Relaxed structures from a DFT study of interstitial H in LiNbO3 (R3c)

They can include metastable forms and reference structures, such as a clean host or a free molecule. Learned potentials proposed many of the starting structures, and made any amorphous part.

A periodic cell (HLi16Nb16O48, charge +1), relaxed in r2SCAN:
81
Lattice="-5.1376 -8.8986 0 -10.2753 0 0 -5.1376 -2.9662 -9.2559" pbc="T T T"
Li -12.823 -7.392 -9.248
Li -7.741 -7.429 -9.246
Li -10.285 -2.971 -9.233
Nb -12.847 -10.422 -8.56
Nb -15.433 -5.998 -8.594
Nb -10.256 -5.926 -8.568
Nb -17.978 -10.382 -8.543
O -14.527 -10.58 -7.676
O -9.384 -10.569 -7.671
O -17.291 -8.846 -7.662
O -14.406 -7.304 -7.677
O -9.238 -7.277 -7.693
O -11.936 -6.178 -7.682
O -6.792 -6.098 -7.651
O -14.685 -4.416 -7.684
O -9.603 -4.402 -7.657
O -11.855 -2.857 -7.674
O -6.72 -2.88 -7.679
O -12.121 -8.961 -7.539
Li -10.127 -8.839 -7.026
Li -12.752 -4.499 -6.961
Li -15.408 -8.918 -6.92
Li -7.738 -4.454 -6.913
Nb -5.066 -3.124 -6.336
H -11.623 -9.862 -6.192
Nb -12.854 -7.397 -6.22
Nb -7.693 -7.41 -6.228
Nb -10.281 -2.954 -6.234
O -11.081 -10.309 -5.475
O -16.101 -10.317 -5.358
O -8.726 -8.775 -5.384
O -13.54 -5.861 -5.356
O -8.387 -5.877 -5.351
O -11.3 -4.322 -5.368
O -6.123 -4.325 -5.351
O -13.83 -8.78 -5.344
O -16.299 -7.588 -5.347
O -11.177 -7.581 -5.331
O -8.617 -3.163 -5.342
O -13.771 -3.109 -5.317
Li -7.714 -10.359 -4.626
Li -10.277 -5.897 -4.638
Li -5.139 -5.939 -4.572
Li -7.793 -1.529 -4.472
Nb -15.41 -8.891 -3.921
Nb -10.267 -8.862 -3.92
Nb -12.831 -4.456 -3.903
Nb -7.714 -4.454 -3.909
O -11.942 -9.089 -3.052
O -4.162 -1.368 -3.088
O -6.819 -9.084 -3.048
O -14.732 -7.362 -3.03
O -9.571 -7.366 -3.012
O -11.849 -5.815 -3.027
O -6.715 -5.816 -3.041
O -9.389 -4.638 -3.033
O -4.242 -4.636 -3.039
O -12.151 -2.913 -3.032
O -7.03 -2.906 -3.046
O -9.283 -1.361 -3.038
Li -12.85 -7.422 -2.294
Li -7.668 -7.422 -2.3
Li -10.264 -2.958 -2.336
Li -5.14 -2.97 -2.324
Nb -10.257 -5.951 -1.599
Nb -5.136 -5.927 -1.604
Nb -7.703 -1.476 -1.599
Nb -2.569 -1.484 -1.624
O -3.571 -2.85 -0.752
O -13.528 -8.836 -0.733
O -8.405 -8.849 -0.74
O -11.263 -7.294 -0.727
O -6.145 -7.294 -0.731
O -13.744 -6.116 -0.713
O -8.598 -6.09 -0.685
O -10.97 -4.398 -0.718
O -5.829 -4.399 -0.725
O -8.703 -2.842 -0.732
O -11.184 -1.662 -0.717
O -6.032 -1.659 -0.717
Li -15.414 -8.889 -0.062

A periodic cell (HLi16Nb16O48, charge -1), relaxed in r2SCAN:
81
Lattice="-5.1376 -8.8986 0 -10.2753 0 0 -5.1376 -2.9662 -9.2559" pbc="T T T"
Li -12.859 -7.425 -9.253
Li -15.416 -11.843 -9.247
Li -17.961 -7.42 -9.25
Li -5.142 -2.963 -9.117
Nb -10.274 -5.934 -8.551
Nb -17.997 -10.391 -8.526
Nb -12.832 -10.386 -8.531
Nb -15.414 -5.917 -8.533
O -14.524 -10.55 -7.675
O -17.286 -8.85 -7.667
O -12.167 -8.807 -7.696
O -14.435 -7.305 -7.669
O -9.311 -7.316 -7.673
O -11.959 -6.085 -7.679
O -6.843 -6.143 -7.702
O -9.564 -4.405 -7.674
O -11.82 -2.858 -7.692
O -9.342 -10.576 -7.609
O -14.766 -4.424 -7.604
O -6.723 -2.802 -7.616
Li -15.413 -8.902 -6.938
Li -10.298 -8.943 -6.932
Li -7.66 -4.454 -6.944
Li -12.867 -4.41 -6.928
Nb -12.844 -7.404 -6.244
Nb -7.718 -7.416 -6.243
Nb -10.268 -2.975 -6.242
Nb -5.142 -2.974 -6.043
O -11.027 -10.16 -5.47
O -6.256 -4.481 -5.487
O -13.558 -3.171 -5.468
O -16.088 -10.333 -5.355
O -13.838 -8.768 -5.358
O -8.688 -8.794 -5.358
O -13.547 -5.879 -5.359
O -11.207 -4.359 -5.353
O -8.594 -3.123 -5.352
O -16.321 -7.598 -5.348
O -11.181 -7.532 -5.345
O -8.448 -5.919 -5.349
Li -12.844 -10.355 -4.633
Li -10.275 -5.934 -4.58
Li -5.158 -5.938 -4.628
Li -12.83 -1.494 -4.629
H -5.153 -2.982 -4.336
Nb -10.289 -8.904 -3.957
Nb -7.693 -4.458 -3.953
Nb -12.835 -4.433 -3.952
Nb -15.413 -8.898 -3.924
O -9.605 -7.363 -3.064
O -11.847 -5.806 -3.063
O -9.375 -4.647 -3.073
O -11.96 -9.093 -3.043
O -6.811 -9.068 -3.039
O -14.719 -7.37 -3.033
O -6.699 -5.813 -3.045
O -4.203 -4.659 -3.029
O -12.16 -2.9 -3.04
O -7.075 -2.935 -3.006
O -9.298 -1.364 -3.034
O -4.144 -1.319 -3.024
Li -12.823 -7.405 -2.297
Li -7.727 -7.406 -2.293
Li -10.265 -2.993 -2.294
Li -5.152 -2.975 -2.345
Nb -10.278 -5.936 -1.621
Nb -5.134 -5.942 -1.605
Nb -7.715 -1.475 -1.602
Nb -2.565 -1.476 -1.604
O -11.275 -7.299 -0.753
O -8.598 -6.115 -0.751
O -10.957 -4.389 -0.755
O -13.552 -8.848 -0.708
O -8.389 -8.837 -0.72
O -6.116 -7.304 -0.716
O -13.739 -6.114 -0.709
O -5.82 -4.392 -0.739
O -8.709 -2.839 -0.714
O -3.557 -2.844 -0.73
O -6.038 -1.657 -0.725
O -11.175 -1.641 -0.704

A periodic cell (HLi16Nb16O48, atomic moments summing to 0.9 μB), relaxed in r2SCAN:
81
Lattice="-5.1376 -8.8986 0 -10.2753 0 0 -5.1376 -2.9662 -9.2559" pbc="T T T"
Li -15.417 -11.844 -9.249
Li -7.733 -7.436 -9.242
Nb -17.954 -10.415 -8.596
Nb -12.843 -10.414 -8.56
Nb -15.415 -6.021 -8.628
Nb -10.258 -5.915 -8.561
O -14.523 -10.583 -7.675
O -9.389 -10.582 -7.664
O -14.385 -7.335 -7.688
O -9.255 -7.278 -7.7
O -11.938 -6.167 -7.676
O -9.589 -4.402 -7.652
O -11.848 -2.875 -7.674
O -6.722 -2.876 -7.688
O -17.326 -8.865 -7.631
O -6.809 -6.104 -7.638
O -14.716 -4.461 -7.609
O -12.105 -8.962 -7.535
Li -10.11 -8.856 -7.042
Li -12.771 -4.501 -6.957
Li -15.415 -8.922 -6.943
Li -7.709 -4.456 -6.916
Nb -5.027 -3.094 -6.369
Nb -7.664 -7.4 -6.276
H -11.625 -9.851 -6.155
Nb -12.868 -7.394 -6.224
Nb -10.289 -2.957 -6.23
O -16.108 -10.32 -5.358
O -11.117 -10.307 -5.432
O -8.753 -8.747 -5.367
O -13.545 -5.862 -5.351
O -11.296 -4.334 -5.366
O -13.837 -8.787 -5.347
O -16.292 -7.591 -5.344
O -11.198 -7.577 -5.322
O -8.4 -5.88 -5.341
O -6.143 -4.274 -5.317
O -13.744 -3.111 -5.315
O -8.631 -3.15 -5.337
Li -7.723 -10.341 -4.64
Li -10.272 -5.91 -4.639
Li -5.143 -5.914 -4.594
Li -7.785 -1.536 -4.489
Nb -7.686 -4.485 -3.964
Nb -15.409 -8.883 -3.919
Nb -10.251 -8.869 -3.941
Nb -12.828 -4.449 -3.903
O -6.823 -9.087 -3.051
O -4.163 -1.384 -3.088
O -11.946 -9.074 -3.035
O -14.722 -7.362 -3.027
O -9.584 -7.384 -2.99
O -11.854 -5.818 -3.036
O -6.701 -5.83 -3.04
O -9.39 -4.636 -3.022
O -4.242 -4.637 -3.04
O -12.14 -2.919 -3.024
O -7.063 -2.917 -3.001
O -9.288 -1.356 -3.044
Li -12.833 -7.419 -2.292
Li -7.673 -7.428 -2.306
Li -10.244 -2.96 -2.338
Li -5.149 -2.978 -2.336
Nb -10.223 -5.918 -1.641
Nb -5.145 -5.926 -1.603
Nb -7.669 -1.479 -1.636
Nb -2.572 -1.488 -1.623
O -13.537 -8.835 -0.725
O -8.405 -8.849 -0.742
O -11.275 -7.261 -0.698
O -6.141 -7.302 -0.731
O -13.756 -6.108 -0.711
O -8.582 -6.097 -0.689
O -10.992 -4.407 -0.701
O -5.835 -4.396 -0.724
O -3.573 -2.854 -0.749
O -8.713 -2.801 -0.702
O -11.194 -1.659 -0.713
O -6.016 -1.656 -0.712
Li -15.408 -8.896 -0.065
Li -7.701 -4.4 -0.013

A periodic cell (HLi16Nb16O48, charge +1), relaxed in r2SCAN:
81
Lattice="-5.1376 -8.8986 0 -10.2753 0 0 -5.1376 -2.9662 -9.2559" pbc="T T T"
Li -12.827 -7.449 -9.24
Nb -17.979 -10.393 -8.564
Nb -12.847 -10.4 -8.572
Nb -10.268 -5.956 -8.571
Nb -15.398 -5.964 -8.546
O -9.378 -10.602 -7.692
O -17.302 -8.86 -7.675
O -9.294 -7.306 -7.66
O -11.961 -6.131 -7.684
O -6.825 -6.116 -7.663
O -14.728 -4.417 -7.667
O -9.606 -4.407 -7.69
O -11.845 -2.862 -7.672
O -14.488 -10.565 -7.622
O -12.177 -8.872 -7.643
O -14.447 -7.323 -7.627
O -6.736 -2.835 -7.619
Li -10.271 -8.936 -7.008
Li -15.432 -8.94 -6.924
Li -12.841 -4.458 -6.944
Li -7.727 -4.442 -6.942
Nb -7.663 -7.38 -6.274
Nb -10.308 -3.014 -6.257
Nb -12.817 -7.383 -6.245
Nb -5.112 -3.001 -6.241
Li -12.841 -10.477 -5.442
O -16.052 -10.339 -5.355
O -10.935 -10.332 -5.387
O -8.671 -8.816 -5.368
O -16.296 -7.63 -5.364
O -8.611 -3.223 -5.39
O -11.161 -7.591 -5.349
O -13.538 -5.879 -5.349
O -8.389 -5.922 -5.337
O -11.278 -4.358 -5.348
O -6.119 -4.342 -5.343
O -13.718 -3.152 -5.35
O -13.729 -8.783 -5.244
Li -5.141 -5.955 -4.597
Li -10.273 -5.926 -4.599
Li -12.78 -1.536 -4.632
Nb -10.12 -8.908 -4.02
Nb -15.431 -8.931 -3.904
H -12.696 -8.918 -3.898
Nb -12.855 -4.463 -3.907
Nb -7.697 -4.444 -3.92
O -12.034 -9.011 -3.158
O -6.847 -9.098 -3.047
O -14.734 -7.383 -3.035
O -9.597 -7.394 -3.031
O -11.855 -5.817 -3.024
O -6.72 -5.829 -3.043
O -9.38 -4.653 -3.045
O -4.252 -4.646 -3.037
O -12.175 -2.912 -3.037
O -7.023 -2.929 -3.018
O -9.337 -1.376 -2.973
O -4.193 -1.379 -3.013
Li -7.7 -7.42 -2.3
Li -10.298 -3.005 -2.32
Li -5.156 -2.984 -2.307
Li -12.85 -7.373 -2.237
Nb -5.152 -5.955 -1.616
Nb -10.274 -5.939 -1.609
Nb -7.733 -1.534 -1.617
Nb -2.563 -1.499 -1.59
O -6.04 -1.669 -0.758
O -13.502 -8.863 -0.742
O -8.408 -8.863 -0.72
O -11.262 -7.309 -0.733
O -6.131 -7.325 -0.731
O -13.749 -6.128 -0.721
O -8.599 -6.12 -0.726
O -10.956 -4.4 -0.72
O -5.831 -4.415 -0.726
O -8.694 -2.875 -0.695
O -3.563 -2.872 -0.726
O -11.181 -1.672 -0.698
Li -12.851 -4.476 -0.017
Li -10.245 -0.011 -0.002
Li -5.156 -0.031 -0.017

A periodic cell (HLi16Nb16O48, charge +1), relaxed in r2SCAN:
81
Lattice="-5.1376 -8.8986 0 -10.2753 0 0 -5.1376 -2.9662 -9.2559" pbc="T T T"
Li -15.398 -3.015 -9.252
Li -17.958 -7.41 -9.247
Li -12.821 -7.445 -9.235
Nb -17.998 -10.366 -8.599
Nb -12.831 -10.416 -8.527
Nb -15.38 -5.976 -8.548
Nb -10.248 -5.949 -8.524
O -14.518 -10.614 -7.661
O -9.373 -10.617 -7.688
O -14.396 -7.334 -7.668
O -9.27 -7.326 -7.653
O -6.796 -6.18 -7.676
O -11.935 -6.145 -7.666
O -14.732 -4.434 -7.651
O -11.884 -2.91 -7.686
O -17.291 -8.901 -7.643
O -12.144 -8.884 -7.646
O -9.543 -4.431 -7.598
O -6.724 -2.89 -7.646
Li -7.634 -4.538 -6.992
Li -15.379 -8.929 -6.931
Li -10.26 -8.938 -6.922
Li -12.883 -4.523 -6.926
Nb -10.437 -2.984 -6.34
Nb -12.817 -7.439 -6.227
Nb -7.695 -7.435 -6.23
Nb -5.119 -2.989 -6.239
O -16.112 -10.358 -5.374
O -10.911 -10.331 -5.378
O -13.835 -8.797 -5.36
O -13.522 -5.902 -5.356
O -8.369 -5.872 -5.366
O -11.28 -4.365 -5.358
O -6.18 -4.331 -5.357
O -8.677 -8.8 -5.343
O -16.293 -7.622 -5.332
O -11.156 -7.617 -5.331
O -13.743 -3.188 -5.336
O -8.724 -3.011 -5.123
Li -12.7 -10.266 -4.688
Li -15.377 -5.946 -4.638
Li -10.254 -5.938 -4.619
Li -12.843 -1.522 -4.592
H -9.084 -2.492 -4.311
Nb -15.408 -8.9 -3.925
Nb -10.229 -8.921 -3.913
Nb -12.834 -4.497 -3.899
Nb -7.649 -4.533 -3.885
O -11.935 -9.151 -3.071
O -9.279 -1.481 -3.129
O -6.792 -9.124 -3.036
O -14.699 -7.425 -3.003
O -9.564 -7.398 -3.015
O -11.839 -5.854 -3.031
O -6.692 -5.9 -3.011
O -9.356 -4.686 -3.032
O -4.25 -4.691 -3.039
O -12.155 -2.955 -3.026
O -6.986 -2.994 -2.998
O -4.127 -1.4 -3.032
Li -12.803 -7.479 -2.337
Li -7.697 -7.485 -2.259
Li -5.096 -3.011 -2.281
Li -10.284 -3.028 -2.234
Nb -10.25 -5.958 -1.6
Nb -5.139 -5.964 -1.583
Nb -7.68 -1.527 -1.617
Nb -2.55 -1.518 -1.598
O -13.521 -8.883 -0.765
O -8.369 -8.871 -0.728
O -11.26 -7.335 -0.727
O -6.113 -7.333 -0.703
O -13.714 -6.128 -0.706
O -8.59 -6.148 -0.699
O -10.951 -4.425 -0.727
O -5.803 -4.435 -0.702
O -8.7 -2.88 -0.739
O -3.565 -2.872 -0.714
O -11.157 -1.702 -0.714
O -6.028 -1.689 -0.697
Li -10.251 -8.909 -0.084

A periodic cell (HLi16Nb16O48, atomic moments summing to 0.9 μB), relaxed in r2SCAN:
81
Lattice="-5.1376 -8.8986 0 -10.2753 0 0 -5.1376 -2.9662 -9.2559" pbc="T T T"
Nb -17.963 -10.43 -8.653
Nb -12.811 -10.328 -8.571
Nb -15.369 -5.929 -8.614
Nb -10.24 -5.902 -8.548
O -14.489 -10.552 -7.689
O -9.356 -10.535 -7.667
O -17.247 -8.883 -7.652
O -12.13 -8.811 -7.679
O -14.4 -7.288 -7.696
O -9.258 -7.276 -7.682
O -11.928 -6.085 -7.681
O -9.535 -4.388 -7.655
O -11.804 -2.839 -7.714
O -6.693 -2.805 -7.699
O -6.811 -6.072 -7.649
O -14.739 -4.382 -7.641
Li -15.327 -8.916 -6.953
Li -10.235 -8.868 -6.96
Li -12.82 -4.43 -6.965
Li -7.633 -4.375 -6.991
Nb -7.567 -7.501 -6.403
Nb -12.842 -7.373 -6.254
Nb -10.262 -2.937 -6.26
Nb -5.093 -2.936 -6.308
O -16.062 -10.303 -5.372
O -10.958 -10.297 -5.36
O -13.82 -8.761 -5.382
O -8.691 -8.725 -5.37
O -16.258 -7.572 -5.361
O -11.18 -7.56 -5.366
O -13.529 -5.844 -5.368
O -11.291 -4.287 -5.399
O -6.173 -4.288 -5.379
O -8.591 -3.164 -5.362
O -13.729 -3.104 -5.352
O -8.464 -6.028 -5.15
Li -12.832 -10.343 -4.669
Li -10.46 -5.86 -4.687
Li -5.141 -5.883 -4.658
Li -17.945 -10.325 -4.64
H -8.717 -6.615 -4.366
Nb -10.233 -8.922 -4.01
Nb -15.369 -8.861 -3.928
Nb -12.844 -4.387 -3.939
Nb -7.634 -4.373 -3.925
O -6.778 -9.057 -3.061
O -9.522 -7.295 -3.112
O -11.821 -5.76 -3.094
O -4.235 -4.593 -3.051
O -9.241 -1.337 -3.069
O -4.112 -1.338 -3.051
O -11.909 -9.027 -3.031
O -14.688 -7.333 -3.04
O -6.685 -5.784 -3.048
O -9.336 -4.551 -3.031
O -12.132 -2.878 -3.045
O -6.963 -2.874 -3.003
Li -12.785 -7.364 -2.378
Li -7.654 -7.407 -2.279
Li -10.234 -2.921 -2.328
Li -5.084 -2.933 -2.278
Nb -10.216 -5.896 -1.683
Nb -7.637 -1.425 -1.655
Nb -5.122 -5.898 -1.618
Nb -2.551 -1.441 -1.623
O -8.371 -8.799 -0.755
O -11.244 -7.238 -0.767
O -13.545 -8.808 -0.733
O -6.106 -7.274 -0.747
O -13.718 -6.062 -0.735
O -8.568 -6.079 -0.742
O -10.939 -4.369 -0.745
O -5.8 -4.364 -0.733
O -8.681 -2.761 -0.7
O -3.544 -2.818 -0.748
O -11.162 -1.628 -0.728
O -5.994 -1.625 -0.719
Li -12.821 -4.415 -0.121
Li -5.136 -8.883 -0.017
Li -10.237 -8.843 -0.023
Li -7.679 -4.387 -0.016

A periodic cell (HLi16Nb16O48, atomic moments summing to 0.9 μB), relaxed in r2SCAN:
81
Lattice="-5.1376 -8.8986 0 -10.2753 0 0 -5.1376 -2.9662 -9.2559" pbc="T T T"
Li -10.258 -11.826 -9.166
Li -17.973 -7.453 -9.218
Li -12.828 -7.431 -9.239
Nb -17.965 -10.435 -8.592
Nb -15.377 -6.019 -8.587
Nb -12.842 -10.383 -8.528
Nb -10.289 -5.941 -8.519
O -14.537 -10.569 -7.669
O -9.396 -10.579 -7.657
O -9.302 -7.318 -7.653
O -6.826 -6.118 -7.677
O -17.327 -8.885 -7.618
O -12.159 -8.854 -7.635
O -14.417 -7.338 -7.617
O -11.944 -6.125 -7.623
O -14.798 -4.436 -7.609
O -9.568 -4.414 -7.639
O -11.866 -2.894 -7.649
O -6.749 -2.859 -7.649
Li -15.447 -8.939 -6.934
Li -10.255 -8.932 -6.939
Li -12.893 -4.477 -6.93
Li -7.67 -4.489 -6.936
Nb -7.688 -7.425 -6.287
Nb -10.287 -2.983 -6.27
Nb -5.097 -2.975 -6.273
Nb -12.872 -7.442 -6.21
O -8.394 -5.884 -5.352
O -16.084 -10.36 -5.31
O -10.965 -10.335 -5.337
O -13.823 -8.81 -5.299
O -8.714 -8.745 -5.317
O -16.294 -7.606 -5.346
O -11.183 -7.584 -5.316
O -13.536 -5.885 -5.339
O -11.245 -4.309 -5.277
O -6.164 -4.294 -5.306
O -13.728 -3.168 -5.342
O -8.675 -3.135 -5.262
Li -17.983 -10.389 -4.684
Li -10.251 -5.938 -4.616
Li -5.144 -5.908 -4.634
Li -7.666 -1.537 -4.609
Nb -10.305 -8.9 -3.98
Nb -7.671 -4.526 -3.96
Nb -15.44 -8.852 -3.914
Nb -12.874 -4.48 -3.9
Li -10.269 -3.032 -3.359
O -9.402 -4.692 -3.054
O -11.982 -9.118 -3.032
O -6.829 -9.074 -3.035
O -14.715 -7.358 -3.009
O -9.629 -7.421 -2.965
O -6.708 -5.859 -3.013
O -11.89 -5.828 -3.009
O -4.277 -4.629 -3.023
O -12.165 -2.921 -3.046
O -7.106 -2.947 -2.983
O -4.167 -1.416 -3.023
O -9.412 -1.363 -2.913
Li -12.817 -7.451 -2.283
Li -7.724 -7.437 -2.281
Li -5.22 -3.018 -2.324
Nb -2.722 -1.503 -1.687
Nb -10.25 -5.913 -1.63
Nb -5.145 -5.944 -1.576
H -10.444 -1.54 -1.57
Nb -7.672 -1.511 -1.618
O -11.093 -1.592 -0.815
O -13.545 -8.855 -0.697
O -8.384 -8.873 -0.713
O -11.29 -7.278 -0.695
O -6.14 -7.305 -0.694
O -13.759 -6.111 -0.69
O -8.596 -6.124 -0.704
O -10.98 -4.436 -0.65
O -5.82 -4.39 -0.71
O -3.519 -2.871 -0.681
O -5.998 -1.676 -0.708
O -8.663 -2.815 -0.604
Li -10.28 -8.873 -0.031

A periodic cell (HLi16Nb16O48, charge -1), relaxed in r2SCAN:
81
Lattice="-5.1376 -8.8986 0 -10.2753 0 0 -5.1376 -2.9662 -9.2559" pbc="T T T"
Li -12.869 -7.442 -9.239
Li -7.73 -7.389 -9.228
Li -5.146 -2.965 -9.235
Nb -12.809 -10.42 -8.638
Nb -10.257 -5.976 -8.613
Nb -18.003 -10.361 -8.522
Nb -15.454 -5.921 -8.546
O -14.785 -4.364 -7.675
O -14.555 -10.493 -7.649
O -9.401 -10.547 -7.638
O -17.296 -8.837 -7.641
O -12.238 -8.828 -7.604
O -9.287 -7.315 -7.646
O -14.438 -7.248 -7.645
O -6.84 -6.114 -7.647
O -9.636 -4.373 -7.63
O -6.741 -2.855 -7.626
O -11.898 -2.833 -7.636
O -11.916 -6.006 -7.507
Li -12.984 -4.357 -7.03
Li -10.317 -8.903 -6.933
Li -15.412 -8.831 -6.913
Li -7.752 -4.483 -6.942
Nb -10.16 -2.855 -6.374
Nb -12.809 -7.432 -6.275
Nb -7.749 -7.429 -6.209
H -11.352 -5.112 -6.15
Nb -5.19 -2.962 -6.215
O -11.24 -4.45 -5.412
O -13.754 -3.163 -5.376
O -16.13 -10.368 -5.303
O -10.996 -10.327 -5.325
O -8.712 -8.803 -5.325
O -13.87 -8.715 -5.273
O -16.34 -7.601 -5.342
O -11.153 -7.599 -5.319
O -13.577 -5.878 -5.292
O -8.407 -5.878 -5.324
O -6.137 -4.343 -5.319
O -8.593 -3.137 -5.329
Li -12.867 -10.354 -4.572
Li -5.168 -5.981 -4.627
Li -12.843 -1.526 -4.632
Li -10.229 -5.974 -4.473
Nb -15.418 -8.949 -3.96
Nb -12.916 -4.508 -3.955
Nb -10.303 -8.896 -3.899
Nb -7.723 -4.44 -3.893
O -11.973 -9.076 -3.012
O -6.856 -9.058 -3.018
O -9.605 -7.357 -3.015
O -11.868 -5.819 -3.019
O -6.75 -5.802 -3.005
O -9.409 -4.63 -3.027
O -4.274 -4.584 -2.992
O -12.194 -2.942 -3.047
O -7.031 -2.91 -3.01
O -9.28 -1.392 -3.021
O -4.189 -1.378 -3.024
O -14.813 -7.384 -2.944
Li -12.894 -7.431 -2.297
Li -7.728 -7.424 -2.328
Li -10.318 -2.977 -2.326
Li -5.163 -2.949 -2.258
Nb -2.539 -1.476 -1.684
Nb -10.32 -5.934 -1.578
Nb -5.108 -5.932 -1.641
Nb -7.749 -1.485 -1.579
O -13.555 -8.841 -0.693
O -8.401 -8.835 -0.712
O -11.277 -7.315 -0.699
O -13.721 -6.102 -0.708
O -8.634 -6.096 -0.716
O -10.995 -4.392 -0.701
O -5.861 -4.374 -0.672
O -8.7 -2.865 -0.688
O -3.573 -2.785 -0.661
O -11.155 -1.675 -0.743
O -6.066 -1.649 -0.707
O -6.126 -7.228 -0.617
Li -5.128 -0.038 -0.04

A periodic cell (HLi38Nb38O114, charge +1), relaxed in r2SCAN:
191
Lattice="7.7065 10.3818 4.6279 12.8441 -1.4831 -4.6279 -5.1376 11.8649 -4.6279" pbc="T T T"
O 8.42 8.935 -7.7
O 6.127 10.475 -7.697
O 8.599 11.678 -7.687
Li 10.325 8.876 -6.951
Li 7.85 13.4 -7.042
Li 5.113 8.895 -6.933
Nb 7.776 10.219 -6.353
Nb 10.28 5.937 -6.243
Nb 2.567 10.381 -6.24
H 6.36 12.374 -6.181
Nb 10.289 14.842 -6.24
O 6.895 11.926 -5.475
O 12.157 3.022 -5.362
O 9.282 4.58 -5.366
O 6.819 5.749 -5.359
O 11.949 5.762 -5.358
O 4.463 7.475 -5.367
O 9.589 7.49 -5.38
O 1.576 9.018 -5.362
O 6.729 9.011 -5.366
O 11.841 9.025 -5.369
O -0.89 10.208 -5.36
O 4.246 10.195 -5.365
O 9.364 10.231 -5.357
O 1.89 11.927 -5.362
O 12.161 11.929 -5.361
O 4.152 13.466 -5.354
O 9.251 13.47 -5.4
O 6.804 14.66 -5.352
O 11.954 14.65 -5.361
O 9.591 16.371 -5.359
O 11.853 17.914 -5.364
Li 10.28 3 -4.637
Li 2.571 7.414 -4.624
Li 7.714 7.399 -4.606
Li 12.848 7.425 -4.623
Li 0.003 11.867 -4.621
Li 10.268 11.884 -4.633
Li 7.704 16.33 -4.623
Li 12.831 16.307 -4.622
Li 5.065 11.824 -4.501
Nb 15.386 17.726 -3.984
Nb 10.264 -0.029 -3.946
Nb 7.71 4.446 -3.924
Nb 12.849 4.458 -3.935
Nb 0.009 8.907 -3.922
Nb 5.13 8.892 -3.921
Nb 10.283 8.89 -3.917
Nb -2.558 13.346 -3.93
Nb 2.563 13.349 -3.931
Nb 12.846 13.344 -3.918
Nb 7.716 13.394 -3.925
Nb 10.276 17.795 -3.922
O 8.596 -0.188 -3.055
O 5.822 1.542 -3.052
O 8.722 3.073 -3.059
O 13.864 3.106 -3.069
O 11.169 4.234 -3.059
O 3.252 5.99 -3.052
O 6.132 7.536 -3.051
O -1.673 8.713 -3.054
O 8.599 8.716 -3.056
O 5.814 10.445 -3.061
O 10.957 10.439 -3.057
O 8.682 11.982 -3.099
O 6.037 13.164 -3.061
O 11.161 13.174 -3.059
O 13.532 14.892 -3.05
O 0.995 16.434 -3.052
O 16.401 16.432 -3.059
O 13.746 17.623 -3.051
O 3.562 3.089 -3.049
O 6.037 4.268 -3.047
O 8.396 5.983 -3.047
O 13.522 5.992 -3.047
O 0.993 7.539 -3.049
O 11.264 7.53 -3.048
O 3.46 8.721 -3.048
O 13.736 8.719 -3.05
O 0.688 10.446 -3.044
O 16.101 10.439 -3.041
O -1.574 11.981 -3.048
O 3.558 11.99 -3.049
O 13.84 11.989 -3.041
O 0.893 13.175 -3.047
O 16.309 13.167 -3.046
O -1.886 14.886 -3.047
O 3.256 14.894 -3.048
O 8.405 14.892 -3.042
O 6.136 16.439 -3.049
O 11.275 16.436 -3.046
O 3.464 17.622 -3.045
O 8.6 17.617 -3.047
O 10.955 19.338 -3.049
O 11.006 1.432 -2.933
Li 7.708 1.475 -2.31
Li 0.001 5.933 -2.314
Li 5.139 5.931 -2.309
Li 10.28 5.926 -2.307
Li 15.411 5.934 -2.308
Li 2.571 10.387 -2.301
Li 7.703 10.383 -2.324
Li 12.845 10.383 -2.308
Li -0.001 14.834 -2.307
Li 5.148 14.831 -2.312
Li 10.287 14.836 -2.299
Li 15.415 14.823 -2.302
Li 7.711 19.285 -2.307
Nb 0.003 2.967 -1.615
Nb 5.138 2.966 -1.613
Nb 10.258 2.987 -1.605
Nb 2.569 7.416 -1.611
Nb 7.709 7.419 -1.609
Nb 12.848 7.417 -1.606
Nb 17.981 7.405 -1.622
Nb 0.002 11.872 -1.607
Nb 5.143 11.87 -1.602
Nb 10.27 11.866 -1.623
Nb 15.423 11.862 -1.604
Nb 2.582 16.288 -1.63
Nb 7.704 16.332 -1.599
Nb 12.847 16.305 -1.606
Nb 5.144 20.766 -1.613
O 9.275 10.506 -0.752
O 1.886 0.059 -0.74
O 4.147 1.603 -0.736
O 1.675 2.788 -0.733
O 6.818 2.79 -0.737
O 4.454 4.507 -0.735
O 9.582 4.516 -0.729
O 1.57 6.055 -0.742
O 6.713 6.055 -0.737
O 11.846 6.054 -0.739
O 4.243 7.236 -0.734
O 9.382 7.241 -0.73
O 14.521 7.235 -0.733
O 1.889 8.959 -0.735
O 7.021 8.959 -0.742
O 12.161 8.958 -0.738
O 17.292 8.951 -0.746
O 4.149 10.508 -0.733
O 14.422 10.505 -0.734
O 19.552 10.504 -0.744
O 1.675 11.69 -0.728
O 6.819 11.692 -0.74
O 11.939 11.686 -0.74
O 17.101 11.695 -0.713
O 4.455 13.414 -0.74
O 9.591 13.409 -0.746
O 14.735 13.403 -0.733
O 11.855 14.949 -0.733
O 1.579 14.954 -0.734
O 6.714 14.958 -0.737
O 4.242 16.143 -0.733
O 9.383 16.14 -0.733
O 1.876 17.854 -0.741
O 7.02 17.865 -0.732
O 4.147 19.397 -0.746
O 1.679 20.584 -0.742
Li 2.57 4.453 0.002
Li 7.701 4.457 0.007
Li 5.138 8.9 0.001
Li 10.275 8.907 0.001
Li 15.406 8.895 0.005
Li 2.573 13.349 0.012
Li 12.845 13.343 0.005
Li 7.709 13.352 0.001
Li 5.146 17.802 0.004
Nb 5.14 5.93 0.698
Nb 10.28 5.943 0.711
Nb 2.569 10.383 0.706
Nb 7.709 10.382 0.699
Nb 12.843 10.383 0.702
Nb 5.141 14.83 0.706
Nb 10.272 14.83 0.704
O 3.467 5.756 1.586
O 5.824 7.474 1.575
O 10.969 7.478 1.579
O 3.56 9.016 1.576
O 8.706 9.023 1.572
O 13.835 9.022 1.581
O 6.033 10.2 1.574
O 11.167 10.205 1.577
O 8.39 11.924 1.575
O 6.131 13.468 1.574
O 8.596 14.652 1.577
O 5.82 16.374 1.581
Li 7.712 7.423 2.298
Li 5.145 11.862 2.31
Li 10.275 11.865 2.315
Li 7.707 10.391 4.561
